Computed properties of CaAu2Al9 (P6/mmm)

CaAu2Al9 was modelled from CaCo2Al9 (P6/mmm) by replacing Co by Au.

How was it computed?
We optimised the atoms and lattice with plane-wave PBE in VASP, keeping the symmetry. For comparison we relaxed it with the machine-learned potential SevenNet-l3i5.

Computing times, on virtual CPUs of a shared server
Method | k-points | One run
PBE (VASP) | 5×5×8 | 2.3 min on 1 CPU
revTPSS (VASP) | 5×5×8 | 6.9 min on 2 CPUs
SevenNet-l3i5 | n/a | under 1 s on 1 CPU
One run is the wall time to compute the 12-atom cell from scratch, at fixed geometry with those k-points, plus any analysis of its bands, orbitals and charges, which differs between methods.

A machine-learned potential finds that this structure, once disturbed, distorts and gains at least 54 meV per atom. The density of states is a broadened average over interpolated bands, and can be 20% or more from the value at the Fermi level itself.

What does the calculation predict?
Property | PBE | SevenNet-l3i5
Formation energy (eV/atom) | −0.105 | −0.178
Volume per atom (Å³) | 19.56 | 19.23
Bulk modulus (GPa) | n/a | 65
Density of states within 0.4 eV of E_F (states/eV per atom) | 0.48 | n/a

It has no band gap in PBE, and the states at the Fermi level are mainly Al p, Al s and Au d.

What is known of its stability?
At 0 K, SevenNet-l3i5 finds it unstable, with imaginary vibration at the zone centre (down to 58i cm⁻¹).

Where are the atoms?
The crystal is hexagonal (P6/mmm). Its primitive cell in extended XYZ format, in Å:
12
Lattice="8.4426 0 0 -4.2213 7.3115 0 0 0 3.8027" pbc="T T T"
Al 4.221 0 0
Al 2.111 3.656 0
Al -2.111 3.656 0
Al 0 2.807 1.901
Al 6.012 1.403 1.901
Al 2.431 1.403 1.901
Al 1.791 5.908 1.901
Al -1.791 5.908 1.901
Al 4.221 4.505 1.901
Ca 0 0 0
Au 0 4.874 0
Au 4.221 2.437 0